Tetragonal SrRuGe3 from first principles

The starting structure is a calculated one from the Alexandria database (agm002214536).

Our DFT code relaxed the cell in r2SCAN, with our DFT code's soft PAW datasets, plane waves to 500 eV, Gaussian smearing of 0.1 eV. A copy was also relaxed with PBEsol (our DFT code).

Computing times, on virtual CPUs of a shared AMD EPYC server
Method | k-points | One run
r2SCAN (our DFT code) | 8×8×8 | 61 s on 1 CPU
PBEsol (our DFT code) | 8×8×8 | 36 s on 1 CPU
LAK (VASP) | 8×8×8 | not given
OFR2 (VASP) | 8×8×8 | not given
HSE06 (our DFT code) | 7×7×7 | 2.5 min on 4 CPUs
PBEsol+DMFT (w2dynamics) | 10×10×10 | not given
One run is the wall time to compute the 5-atom cell from scratch, at fixed geometry with those k-points, plus any analysis of its bands, orbitals and charges, which differs between methods. DMFT's k-points and times are for primitive cells, which can have fewer atoms, and one run covers its bands and all the iterations of its loop.

The plasma energy is the unscreened one, from the bands' slopes on the Fermi surface, which was sampled on a fine grid of its own, and not on the k-mesh. It is not the plasmon's energy, which is shifted by transitions between bands. Among metals that have been measured, Drude fits to optical data mostly come within 10% of such values for simple and noble metals. They are up to about 40% lower for transition metals and their compounds, and lower still for strongly correlated ones. The mean over directions is a root mean square. The resistivity is only the part that phonons cause in a perfect, ordered crystal, by the Boltzmann equation with harmonic phonons and no thermal expansion. In tests, half of 74 compounds measured 1.1 to 2 times r2SCAN's value, or 1.2 to 2.1 times PBEsol's, in part from their defects. A quarter measured more, carbides often several times as much, and a few about a third less than was computed. The mean over directions is the inverse of the mean conductivity, and is near a polycrystal's value.

data_SrRuGe3
_symmetry_space_group_name_H-M 'I4mm'
_symmetry_Int_Tables_number 107
_cell_length_a 4.477
_cell_length_b 4.477
_cell_length_c 10.125
_cell_angle_alpha 90
_cell_angle_beta 90
_cell_angle_gamma 90
loop_
_atom_site_label
_atom_site_fract_x
_atom_site_fract_y
_atom_site_fract_z
Ge1 0 0 0.4163
Ge2 0 0.5 0.2525
Sr1 0 0 0.9993
Ru1 0 0 0.6511

Property | r2SCAN | PBEsol
Formation energy (eV/atom) | −0.424 | −0.447
Volume per atom (Å³) | 20.29 | 19.85
Resistivity from phonons at 300 K (mean over directions), in μΩ cm | 53.4 | 45.6
Drude plasma energy (mean over directions), in eV | 3.93 | 4.00

It has no band gap in r2SCAN, and the states at the Fermi level are mainly Ge p and Ru d. It has none in HSE06 either. TM in the program VASP has no result, as its relaxation didn't settle in 14 steps. Dynamical mean-field theory (PBEsol+DMFT in w2dynamics; U = 4.7 eV and J = 0.62 eV on Ru d) describes the paramagnet at 600 K. Such results depend on U and J. The paramagnet is a Fermi liquid. It has a mass enhancement of 1.1 and no large unscreened d moment.

At 0 K, r2SCAN finds no imaginary vibration in a supercell of 135 atoms.